Magnetic moments of LiNiSnO4 (Imma)

The starting structure is Materials Project mp-756797.

VASP relaxed the atoms and the lattice in PBE+U, with PBE PAW potentials (Li_sv, O, Ni_pv, Sn_d), a 520 eV cutoff, Gaussian smearing of 0.05 eV, U = 6.2 eV on Ni d and 5×5×5 k-points along the computed cell's own vectors. r2SCAN was run once at that geometry, with no U, from the same starting spins. The spins are collinear and spin–orbit coupling is left out, so no moment has an orbital part. An atom's moment is the part within a sphere round it, so the atoms' moments needn't add up to the cell's. In a test, such moments on V to Ni lay typically 0.2 to 0.4 μB from measured ordered moments. In a test, a search of spin orders like the one below ended with antiparallel spins for three in four known antiferromagnets, and with parallel ones for seven in eight ferromagnets.

Computing times, on virtual CPUs of a shared server
Method | k-points | Work | Runs | Total CPU time
PBE+U (VASP) | 5×5×5 | 1 cell of 14 atoms, relaxed | 10 | 6.3 h
r2SCAN (VASP) | 5×5×5 | 1 cell of 14 atoms, fixed geometry | 1 | 31 min
A total includes any relaxation, mostly from another method's geometry, and further runs for band edges, spin states, other properties or references, whose cells and meshes can differ.

The PBE+U formation energy is against the pure elements, each relaxed by the same method but with no U on Ni. It includes the fitted corrections of Wang et al. (2021) that the Materials Project uses: −0.687 eV for each O and −2.541 eV for each Ni. In a test on known compounds, such values lay typically 0.05 eV per atom from measured enthalpies, and over 0.18 in one case of ten. It doesn't show whether the crystal is stable against other compounds.

Property | Method and value
Net spin moment of the 14-atom cell | PBE+U gives 2.00 μB, r2SCAN gives 2.00 μB
Formation energy | PBE+U gives −1.765 eV/atom
Volume | PBE+U gives 11.43 Å³ per atom

In PBE+U the state given has parallel spins, and a gap at the computed k-points. Its spins started with sizes of 1 μB on Ni. The crystal was first relaxed from a start with parallel spins, and two other patterns of signs were then tried at that geometry. The first state is the one given. The nearest other had antiparallel spins that cancel, and lay 7 meV per atom of Ni above it. So small a difference leaves the true order open. The relaxation kept the symmetry of the atoms and their starting spins. Any distortions of under 0.02 Å were then averaged out.

The crystal is orthorhombic, Imma (No. 74), with a = 5.817 Å, b = 6.214 Å, c = 8.854 Å. These and the sites are of the conventional cell, and the computed one has 14 atoms.

Element | Site | Position | Spin moment in PBE+U (μB) | Spin moment in r2SCAN (μB)
Li | 4e | 0, 3/4, 0.1257 | 0.00 | 0.00
O | 8i | 0.2627, 1/4, 0.0044 | 0.04 | 0.08
O | 8h | 0, 0.0408, 0.2608 | −0.15 | −0.05
Ni | 4c | 1/4, 1/4, 1/4 | 1.26 | 0.92
Sn | 4b | 0, 0, 1/2 | 0.00 | 0.00